Relaxed structures: UAu2

Films of UAu2 with (10-10) faces were cut to different thicknesses. Each has the bulk's composition, and bare surfaces. The in-plane lattice was held at the bulk's, and all atoms relaxed.

The (10-10) surface of UAu2 (P6/mmm), 4.1 Å film, spin-polarized, not the ground state, relaxed in PBEsol:
3
Lattice="4.7909 0 0 0 2.9307 0 0 0 15.7605" pbc="T T F"
Au 0 1.465 6.429
U 2.395 0 7.88
Au 0 1.465 9.332

The (10-10) surface of UAu2 (P6/mmm), 8.3 Å film, spin-polarized, not the ground state, relaxed in PBEsol:
6
Lattice="4.7909 0 0 0 2.9307 0 0 0 19.9013" pbc="T T F"
Au 0 1.465 6.483
U 2.395 0 7.877
Au 0 1.465 9.28
Au 2.395 1.465 10.622
U 0 0 12.024
Au 2.395 1.465 13.418

The (10-10) surface of UAu2 (P6/mmm), 12.4 Å film, spin-polarized, not the ground state, relaxed in PBEsol:
9
Lattice="4.7909 0 0 0 2.9307 0 0 0 24.042" pbc="T T F"
Au 0 1.465 6.48
U 2.395 0 7.891
Au 0 1.465 9.268
Au 2.395 1.465 10.636
U 0 0 12.021
Au 2.395 1.465 13.406
Au 0 1.465 14.774
U 2.395 0 16.151
Au 0 1.465 17.562

The (10-10) surface of UAu2 (P6/mmm), 16.6 Å film, spin-polarized, not the ground state, relaxed in PBEsol:
12
Lattice="4.7909 0 0 0 2.9307 0 0 0 28.1828" pbc="T T F"
Au 0 1.465 6.476
U 2.395 0 7.886
Au 0 1.465 9.266
Au 2.395 1.465 10.631
U 0 0 12.025
Au 2.395 1.465 13.398
Au 0 1.465 14.785
U 2.395 0 16.158
Au 0 1.465 17.552
Au 2.395 1.465 18.917
U 0 0 20.296
Au 2.395 1.465 21.707
